Relaxed structures: Al2B4As3PSb2

A uniaxial stress strained Al2B4As3PSb2 along [010]. Positive strain is tensile. Indices refer to the conventional cell of the ordered crystal (Cm). On the hexagonal axes of the simpler crystal in which As and P aren't told apart, [010] is of the type <11-20>. The atoms and the rest of the lattice relaxed, so that the only stress is the imposed one.

Al2B4As3PSb2 (Cm), -3% uniaxial strain along [010], relaxed in HSE06:
{"group": "Cm", "cell": {"a": 19.386, "b": 3.558, "c": 6.39, "beta": 108.84}, "sites": [["Al", "2a", 0.4982, 0.5, 0.9918], ["Al", "2a", 0.4992, 0, 0.5094], ["As", "2a", 0.1335, 0, 0.1321], ["As", "2a", 0.1335, 0.5, 0.6348], ["As", "2a", 0.446, 0.5, 0.2766], ["B", "2a", 0.1689, 0.5, 0.3359], ["B", "2a", 0.1696, 0, 0.8351], ["B", "2a", 0.3336, 0.5, 0.1687], ["B", "2a", 0.3369, 0, 0.6715], ["P", "2a", 0.4446, 0, 0.7768], ["Sb", "2a", 0.2929, 0, 0.9576], ["Sb", "2a", 0.293, 0.5, 0.4596]]}

Al2B4As3PSb2 (Cm), -3% uniaxial strain along [010], relaxed in PBEsol:
{"group": "Cm", "cell": {"a": 19.383, "b": 3.552, "c": 6.381, "beta": 108.79}, "sites": [["Al", "2a", 0.4985, 0.5, 0.9915], ["Al", "2a", 0.4995, 0, 0.5103], ["As", "2a", 0.1337, 0, 0.1322], ["As", "2a", 0.1338, 0.5, 0.635], ["As", "2a", 0.446, 0.5, 0.2763], ["B", "2a", 0.1687, 0.5, 0.3358], ["B", "2a", 0.1696, 0, 0.8352], ["B", "2a", 0.3338, 0.5, 0.169], ["B", "2a", 0.3369, 0, 0.6715], ["P", "2a", 0.444, 0, 0.7764], ["Sb", "2a", 0.2928, 0, 0.9575], ["Sb", "2a", 0.2928, 0.5, 0.4593]]}

Al2B4As3PSb2 (Cm), -3% uniaxial strain along [010], relaxed in r2SCAN:
{"group": "Cm", "cell": {"a": 19.419, "b": 3.571, "c": 6.414, "beta": 108.88}, "sites": [["Al", "2a", 0.498, 0.5, 0.9919], ["Al", "2a", 0.499, 0, 0.5091], ["As", "2a", 0.133, 0, 0.1319], ["As", "2a", 0.133, 0.5, 0.6344], ["As", "2a", 0.4466, 0.5, 0.2772], ["B", "2a", 0.1687, 0.5, 0.3356], ["B", "2a", 0.1695, 0, 0.8347], ["B", "2a", 0.3339, 0.5, 0.1689], ["B", "2a", 0.3373, 0, 0.6717], ["P", "2a", 0.445, 0, 0.7773], ["Sb", "2a", 0.2929, 0, 0.9577], ["Sb", "2a", 0.2931, 0.5, 0.4596]]}

Al2B4As3PSb2 (Cm), -1.5% uniaxial strain along [010], relaxed in HSE06:
{"group": "Cm", "cell": {"a": 19.367, "b": 3.613, "c": 6.371, "beta": 109.0}, "sites": [["Al", "2a", 0.498, 0.5, 0.9906], ["Al", "2a", 0.499, 0, 0.5083], ["As", "2a", 0.1335, 0, 0.1321], ["As", "2a", 0.1335, 0.5, 0.6348], ["As", "2a", 0.4463, 0.5, 0.2779], ["B", "2a", 0.1688, 0.5, 0.336], ["B", "2a", 0.1695, 0, 0.8352], ["B", "2a", 0.3335, 0.5, 0.1678], ["B", "2a", 0.3369, 0, 0.6707], ["P", "2a", 0.4448, 0, 0.7781], ["Sb", "2a", 0.293, 0, 0.9583], ["Sb", "2a", 0.2932, 0.5, 0.4602]]}

Al2B4As3PSb2 (Cm), -1.5% uniaxial strain along [010], relaxed in PBEsol:
{"group": "Cm", "cell": {"a": 19.364, "b": 3.607, "c": 6.36, "beta": 108.96}, "sites": [["Al", "2a", 0.4982, 0.5, 0.9905], ["Al", "2a", 0.4993, 0, 0.5091], ["As", "2a", 0.1337, 0, 0.1322], ["As", "2a", 0.1338, 0.5, 0.6351], ["As", "2a", 0.4462, 0.5, 0.2777], ["B", "2a", 0.1687, 0.5, 0.3359], ["B", "2a", 0.1695, 0, 0.8352], ["B", "2a", 0.3336, 0.5, 0.1679], ["B", "2a", 0.3368, 0, 0.6706], ["P", "2a", 0.4444, 0, 0.7777], ["Sb", "2a", 0.2929, 0, 0.9582], ["Sb", "2a", 0.293, 0.5, 0.46]]}

Al2B4As3PSb2 (Cm), -1.5% uniaxial strain along [010], relaxed in r2SCAN:
{"group": "Cm", "cell": {"a": 19.402, "b": 3.626, "c": 6.393, "beta": 109.04}, "sites": [["Al", "2a", 0.4978, 0.5, 0.9907], ["Al", "2a", 0.4988, 0, 0.5079], ["As", "2a", 0.133, 0, 0.1317], ["As", "2a", 0.133, 0.5, 0.6344], ["As", "2a", 0.4469, 0.5, 0.2785], ["B", "2a", 0.1686, 0.5, 0.3358], ["B", "2a", 0.1694, 0, 0.8349], ["B", "2a", 0.3338, 0.5, 0.168], ["B", "2a", 0.3372, 0, 0.6709], ["P", "2a", 0.4453, 0, 0.7786], ["Sb", "2a", 0.2931, 0, 0.9584], ["Sb", "2a", 0.2932, 0.5, 0.4602]]}

Al2B4As3PSb2 (Cm), +1.5% uniaxial strain along [010], relaxed in HSE06:
{"group": "Cm", "cell": {"a": 19.283, "b": 3.723, "c": 6.331, "beta": 108.94}, "sites": [["Al", "2a", 0.4974, 0.5, 0.0066], ["Al", "2a", 0.4985, 0, 0.491], ["As", "2a", 0.1334, 0, 0.1348], ["As", "2a", 0.1335, 0.5, 0.6322], ["As", "2a", 0.4468, 0.5, 0.6132], ["B", "2a", 0.1687, 0.5, 0.0009], ["B", "2a", 0.1694, 0, 0.5034], ["B", "2a", 0.3333, 0.5, 0.5006], ["B", "2a", 0.3368, 0, 0.0044], ["P", "2a", 0.4454, 0, 0.1102], ["Sb", "2a", 0.2933, 0, 0.6271], ["Sb", "2a", 0.2935, 0.5, 0.1255]]}

Al2B4As3PSb2 (Cm), +1.5% uniaxial strain along [010], relaxed in PBEsol:
{"group": "Cm", "cell": {"a": 19.273, "b": 3.717, "c": 6.317, "beta": 108.88}, "sites": [["Al", "2a", 0.4977, 0.5, 0.0074], ["Al", "2a", 0.4988, 0, 0.4908], ["As", "2a", 0.1336, 0, 0.1352], ["As", "2a", 0.1338, 0.5, 0.6324], ["As", "2a", 0.4468, 0.5, 0.6132], ["B", "2a", 0.1685, 0.5, 0.0009], ["B", "2a", 0.1694, 0, 0.5034], ["B", "2a", 0.3334, 0.5, 0.5007], ["B", "2a", 0.3367, 0, 0.0043], ["P", "2a", 0.4449, 0, 0.1096], ["Sb", "2a", 0.2932, 0, 0.6269], ["Sb", "2a", 0.2933, 0.5, 0.1253]]}

Al2B4As3PSb2 (Cm), +1.5% uniaxial strain along [010], relaxed in r2SCAN:
{"group": "Cm", "cell": {"a": 19.319, "b": 3.737, "c": 6.353, "beta": 108.97}, "sites": [["Al", "2a", 0.4973, 0.5, 0.0063], ["Al", "2a", 0.4983, 0, 0.4911], ["As", "2a", 0.1329, 0, 0.1344], ["As", "2a", 0.133, 0.5, 0.6318], ["As", "2a", 0.4474, 0.5, 0.6138], ["B", "2a", 0.1685, 0.5, 0.0006], ["B", "2a", 0.1693, 0, 0.5031], ["B", "2a", 0.3336, 0.5, 0.5008], ["B", "2a", 0.3371, 0, 0.0046], ["P", "2a", 0.4458, 0, 0.1108], ["Sb", "2a", 0.2933, 0, 0.6271], ["Sb", "2a", 0.2935, 0.5, 0.1256]]}

Al2B4As3PSb2 (Cm), +3% uniaxial strain along [010], relaxed in HSE06:
{"group": "Cm", "cell": {"a": 19.218, "b": 3.778, "c": 6.31, "beta": 108.71}, "sites": [["Al", "2a", 0.4971, 0.5, 0.0073], ["Al", "2a", 0.4982, 0, 0.4917], ["As", "2a", 0.1334, 0, 0.1349], ["As", "2a", 0.1335, 0.5, 0.6322], ["As", "2a", 0.4471, 0.5, 0.6125], ["B", "2a", 0.1686, 0.5, 0.0005], ["B", "2a", 0.1693, 0, 0.503], ["B", "2a", 0.3332, 0.5, 0.5012], ["B", "2a", 0.3367, 0, 0.005], ["P", "2a", 0.4456, 0, 0.1096], ["Sb", "2a", 0.2934, 0, 0.6268], ["Sb", "2a", 0.2936, 0.5, 0.1253]]}

Al2B4As3PSb2 (Cm), +3% uniaxial strain along [010], relaxed in PBEsol:
{"group": "Cm", "cell": {"a": 19.203, "b": 3.772, "c": 6.295, "beta": 108.63}, "sites": [["Al", "2a", 0.0015, 0.5, 0.5084], ["Al", "2a", 0.0026, 0, 0.9919], ["As", "2a", 0.053, 0, 0.3875], ["As", "2a", 0.3662, 0, 0.3676], ["As", "2a", 0.3664, 0.5, 0.8648], ["B", "2a", 0.1633, 0.5, 0.9951], ["B", "2a", 0.1667, 0, 0.4987], ["B", "2a", 0.3307, 0.5, 0.4969], ["B", "2a", 0.3315, 0, 0.9995], ["P", "2a", 0.0548, 0.5, 0.8911], ["Sb", "2a", 0.2066, 0, 0.8751], ["Sb", "2a", 0.2066, 0.5, 0.3734]]}

Al2B4As3PSb2 (Cm), +3% uniaxial strain along [010], relaxed in r2SCAN:
{"group": "Cm", "cell": {"a": 19.255, "b": 3.792, "c": 6.332, "beta": 108.75}, "sites": [["Al", "2a", 0.497, 0.5, 0.007], ["Al", "2a", 0.498, 0, 0.4919], ["As", "2a", 0.1329, 0, 0.1346], ["As", "2a", 0.133, 0.5, 0.6319], ["As", "2a", 0.4476, 0.5, 0.6131], ["B", "2a", 0.1685, 0.5, 0.0001], ["B", "2a", 0.1692, 0, 0.5027], ["B", "2a", 0.3335, 0.5, 0.5014], ["B", "2a", 0.3371, 0, 0.0051], ["P", "2a", 0.4461, 0, 0.1102], ["Sb", "2a", 0.2935, 0, 0.6268], ["Sb", "2a", 0.2936, 0.5, 0.1252]]}

Al2B4As3PSb2 (Cm), +3% uniaxial strain along [010], other dimensions held, relaxed in HSE06:
{"group": "Cm", "cell": {"a": 19.346, "b": 3.778, "c": 6.351, "beta": 109.15}, "sites": [["Al", "2a", 0.497, 0.5, 0.0075], ["Al", "2a", 0.4981, 0, 0.4923], ["As", "2a", 0.1333, 0, 0.134], ["As", "2a", 0.1335, 0.5, 0.6314], ["As", "2a", 0.4471, 0.5, 0.6132], ["B", "2a", 0.1687, 0.5, 0.0001], ["B", "2a", 0.1695, 0, 0.5025], ["B", "2a", 0.3333, 0.5, 0.5012], ["B", "2a", 0.3368, 0, 0.0051], ["P", "2a", 0.4456, 0, 0.1104], ["Sb", "2a", 0.2935, 0, 0.6269], ["Sb", "2a", 0.2937, 0.5, 0.1254]]}

Al2B4As3PSb2 (Cm), +3% uniaxial strain along [010], other dimensions held, relaxed in PBEsol:
{"group": "Cm", "cell": {"a": 19.342, "b": 3.772, "c": 6.339, "beta": 109.11}, "sites": [["Al", "2a", 0.0016, 0.5, 0.5077], ["Al", "2a", 0.0028, 0, 0.9916], ["As", "2a", 0.053, 0, 0.3868], ["As", "2a", 0.3663, 0, 0.3686], ["As", "2a", 0.3664, 0.5, 0.8658], ["B", "2a", 0.1632, 0.5, 0.995], ["B", "2a", 0.1667, 0, 0.4987], ["B", "2a", 0.3306, 0.5, 0.4976], ["B", "2a", 0.3314, 0, 0.0001], ["P", "2a", 0.0548, 0.5, 0.8901], ["Sb", "2a", 0.2065, 0, 0.8749], ["Sb", "2a", 0.2066, 0.5, 0.3733]]}

Al2B4As3PSb2 (Cm), +3% uniaxial strain along [010], other dimensions held, relaxed in r2SCAN:
{"group": "Cm", "cell": {"a": 19.384, "b": 3.792, "c": 6.374, "beta": 109.19}, "sites": [["Al", "2a", 0.4969, 0.5, 0.0072], ["Al", "2a", 0.4979, 0, 0.4923], ["As", "2a", 0.1328, 0, 0.1338], ["As", "2a", 0.133, 0.5, 0.6311], ["As", "2a", 0.4476, 0.5, 0.6138], ["B", "2a", 0.1686, 0.5, 0.9997], ["B", "2a", 0.1693, 0, 0.5022], ["B", "2a", 0.3336, 0.5, 0.5014], ["B", "2a", 0.3372, 0, 0.0052], ["P", "2a", 0.4461, 0, 0.111], ["Sb", "2a", 0.2935, 0, 0.6269], ["Sb", "2a", 0.2937, 0.5, 0.1254]]}
